Relaxed structures: FeRhNi

In FeRhNi, every Rh atom was replaced by Ag, Ir or Au. Each began in the structure of FeRhNi, and the atoms and the lattice relaxed within its symmetry.

FeAuNi (I4mm), spin-polarized, relaxed in HSE06:
{"group": "I4mm", "cell": {"a": 2.711, "c": 11.564}, "sites": [["Au", "2a", 0, 0, 0.3246], ["Fe", "2a", 0, 0, 0.0059], ["Ni", "2a", 0, 0, 0.6535]]}

FeAgNi (I4mm), held on the lattice of FeRhNi, spin-polarized, relaxed in PBEsol:
{"group": "I4mm", "cell": {"a": 2.591, "c": 10.555}, "sites": [["Ag", "2a", 0, 0, 0.3264], ["Fe", "2a", 0, 0, 0.008], ["Ni", "2a", 0, 0, 0.6495]]}
